Relaxed structures: Nb3Mo13

Hydrostatic pressure was applied to Nb3Mo13. The atoms and the lattice relaxed at each pressure.

Nb3Mo13 (Amm2), relaxed in HISS:
{"group": "Amm2", "cell": {"a": 8.887, "b": 6.309, "c": 8.965}, "sites": [["Mo", "2a", 0, 0, 0.5028], ["Mo", "2b", 0.5, 0, 0.0015], ["Mo", "2b", 0.5, 0, 0.5027], ["Mo", "4c", 0.2512, 0, 0.2517], ["Mo", "4d", 0, 0.2469, 0.252], ["Mo", "4e", 0.5, 0.247, 0.252], ["Mo", "8f", 0.2532, 0.2485, 0.5021], ["Nb", "2a", 0, 0, 0.0012], ["Nb", "4c", 0.251, 0, 0.7525]]}

Nb3Mo13 (Amm2), at 5 GPa, relaxed in r2SCAN:
{"group": "Amm2", "cell": {"a": 8.912, "b": 6.319, "c": 8.934}, "sites": [["Mo", "2a", 0, 0, 0.5023], ["Mo", "2b", 0.5, 0, 0.002], ["Mo", "2b", 0.5, 0, 0.5022], ["Mo", "4c", 0.251, 0, 0.252], ["Mo", "4d", 0, 0.2476, 0.2521], ["Mo", "4e", 0.5, 0.2476, 0.252], ["Mo", "8f", 0.2526, 0.2488, 0.5021], ["Nb", "2a", 0, 0, 0.0019], ["Nb", "4c", 0.2509, 0, 0.7522]]}

Nb3Mo13 (Amm2), at 5 GPa, relaxed in PBEsol:
{"group": "Amm2", "cell": {"a": 8.857, "b": 6.28, "c": 8.86}, "sites": [["Mo", "2a", 0, 0, 0.5021], ["Mo", "2b", 0.5, 0, 0.0022], ["Mo", "2b", 0.5, 0, 0.502], ["Mo", "4c", 0.251, 0, 0.2521], ["Mo", "4d", 0, 0.2478, 0.2521], ["Mo", "4e", 0.5, 0.2478, 0.252], ["Mo", "8f", 0.2524, 0.2489, 0.5021], ["Nb", "2a", 0, 0, 0.0021], ["Nb", "4c", 0.2509, 0, 0.7521]]}

Nb3Mo13 (Amm2), at 5 GPa, relaxed in HISS:
{"group": "Amm2", "cell": {"a": 8.838, "b": 6.273, "c": 8.912}, "sites": [["Mo", "2a", 0, 0, 0.5027], ["Mo", "2b", 0.5, 0, 0.0015], ["Mo", "2b", 0.5, 0, 0.5026], ["Mo", "4c", 0.2512, 0, 0.2518], ["Mo", "4d", 0, 0.247, 0.252], ["Mo", "4e", 0.5, 0.2472, 0.252], ["Mo", "8f", 0.253, 0.2486, 0.5021], ["Nb", "2a", 0, 0, 0.0013], ["Nb", "4c", 0.251, 0, 0.7524]]}

Nb3Mo13 (Amm2), at 5 GPa, relaxed in HSE06:
{"group": "Amm2", "cell": {"a": 8.862, "b": 6.284, "c": 8.911}, "sites": [["Mo", "2a", 0, 0, 0.5025], ["Mo", "2b", 0.5, 0, 0.0017], ["Mo", "2b", 0.5, 0, 0.5025], ["Mo", "4c", 0.2511, 0, 0.2519], ["Mo", "4d", 0, 0.2474, 0.252], ["Mo", "4e", 0.5, 0.2475, 0.252], ["Mo", "8f", 0.2528, 0.2487, 0.5021], ["Nb", "2a", 0, 0, 0.0016], ["Nb", "4c", 0.2509, 0, 0.7523]]}

Nb3Mo13 (Amm2), at 10 GPa, relaxed in r2SCAN:
{"group": "Amm2", "cell": {"a": 8.864, "b": 6.284, "c": 8.874}, "sites": [["Mo", "2a", 0, 0, 0.5022], ["Mo", "2b", 0.5, 0, 0.002], ["Mo", "2b", 0.5, 0, 0.5021], ["Mo", "4c", 0.251, 0, 0.252], ["Mo", "4d", 0, 0.2477, 0.2521], ["Mo", "4e", 0.5, 0.2477, 0.252], ["Mo", "8f", 0.2525, 0.2489, 0.5021], ["Nb", "2a", 0, 0, 0.0019], ["Nb", "4c", 0.2509, 0, 0.7521]]}

Nb3Mo13 (Amm2), at 10 GPa, relaxed in PBEsol:
{"group": "Amm2", "cell": {"a": 8.809, "b": 6.244, "c": 8.806}, "sites": [["Mo", "2a", 0, 0, 0.502], ["Mo", "2b", 0.5, 0, 0.0022], ["Mo", "2b", 0.5, 0, 0.5019], ["Mo", "4c", 0.251, 0, 0.2521], ["Mo", "4d", 0, 0.2479, 0.2521], ["Mo", "4e", 0.5, 0.2479, 0.252], ["Mo", "8f", 0.2523, 0.249, 0.5021], ["Nb", "2a", 0, 0, 0.0021], ["Nb", "4c", 0.2509, 0, 0.752]]}

Nb3Mo13 (Amm2), at 10 GPa, relaxed in HISS:
{"group": "Amm2", "cell": {"a": 8.794, "b": 6.24, "c": 8.86}, "sites": [["Mo", "2a", 0, 0, 0.5027], ["Mo", "2b", 0.5, 0, 0.0016], ["Mo", "2b", 0.5, 0, 0.5026], ["Mo", "4c", 0.2511, 0, 0.2518], ["Mo", "4d", 0, 0.2471, 0.252], ["Mo", "4e", 0.5, 0.2473, 0.252], ["Mo", "8f", 0.2529, 0.2486, 0.5021], ["Nb", "2a", 0, 0, 0.0014], ["Nb", "4c", 0.2509, 0, 0.7524]]}

Nb3Mo13 (Amm2), at 10 GPa, relaxed in HSE06:
{"group": "Amm2", "cell": {"a": 8.816, "b": 6.251, "c": 8.855}, "sites": [["Mo", "2a", 0, 0, 0.5024], ["Mo", "2b", 0.5, 0, 0.0018], ["Mo", "2b", 0.5, 0, 0.5024], ["Mo", "4c", 0.2511, 0, 0.2519], ["Mo", "4d", 0, 0.2475, 0.252], ["Mo", "4e", 0.5, 0.2476, 0.252], ["Mo", "8f", 0.2527, 0.2488, 0.5021], ["Nb", "2a", 0, 0, 0.0016], ["Nb", "4c", 0.2509, 0, 0.7523]]}

Nb3Mo13 (Amm2), at 20 GPa, relaxed in r2SCAN:
{"group": "Amm2", "cell": {"a": 8.775, "b": 6.218, "c": 8.771}, "sites": [["Mo", "2a", 0, 0, 0.5021], ["Mo", "2b", 0.5, 0, 0.0022], ["Mo", "2b", 0.5, 0, 0.502], ["Mo", "4c", 0.2509, 0, 0.2521], ["Mo", "4d", 0, 0.2479, 0.252], ["Mo", "4e", 0.5, 0.248, 0.252], ["Mo", "8f", 0.2523, 0.249, 0.5021], ["Nb", "2a", 0, 0, 0.0021], ["Nb", "4c", 0.2509, 0, 0.7521]]}

Nb3Mo13 (Amm2), at 20 GPa, relaxed in PBEsol:
{"group": "Amm2", "cell": {"a": 8.722, "b": 6.177, "c": 8.714}, "sites": [["Mo", "2a", 0, 0, 0.5019], ["Mo", "2b", 0.5, 0, 0.0023], ["Mo", "2b", 0.5, 0, 0.5018], ["Mo", "4c", 0.2509, 0, 0.2522], ["Mo", "4d", 0, 0.2481, 0.2521], ["Mo", "4e", 0.5, 0.2482, 0.252], ["Mo", "8f", 0.2521, 0.2491, 0.5021], ["Nb", "2a", 0, 0, 0.0022], ["Nb", "4c", 0.2508, 0, 0.752]]}

Nb3Mo13 (Amm2), at 20 GPa, relaxed in HISS:
{"group": "Amm2", "cell": {"a": 8.714, "b": 6.181, "c": 8.765}, "sites": [["Mo", "2a", 0, 0, 0.5025], ["Mo", "2b", 0.5, 0, 0.0017], ["Mo", "2b", 0.5, 0, 0.5024], ["Mo", "4c", 0.251, 0, 0.2519], ["Mo", "4d", 0, 0.2474, 0.252], ["Mo", "4e", 0.5, 0.2475, 0.252], ["Mo", "8f", 0.2527, 0.2487, 0.5021], ["Nb", "2a", 0, 0, 0.0015], ["Nb", "4c", 0.2508, 0, 0.7523]]}

Nb3Mo13 (Amm2), at 20 GPa, relaxed in HSE06:
{"group": "Amm2", "cell": {"a": 8.736, "b": 6.191, "c": 8.75}, "sites": [["Mo", "2a", 0, 0, 0.5023], ["Mo", "2b", 0.5, 0, 0.0019], ["Mo", "2b", 0.5, 0, 0.5022], ["Mo", "4c", 0.251, 0, 0.252], ["Mo", "4d", 0, 0.2477, 0.252], ["Mo", "4e", 0.5, 0.2478, 0.252], ["Mo", "8f", 0.2525, 0.2489, 0.5021], ["Nb", "2a", 0, 0, 0.0018], ["Nb", "4c", 0.2509, 0, 0.7522]]}
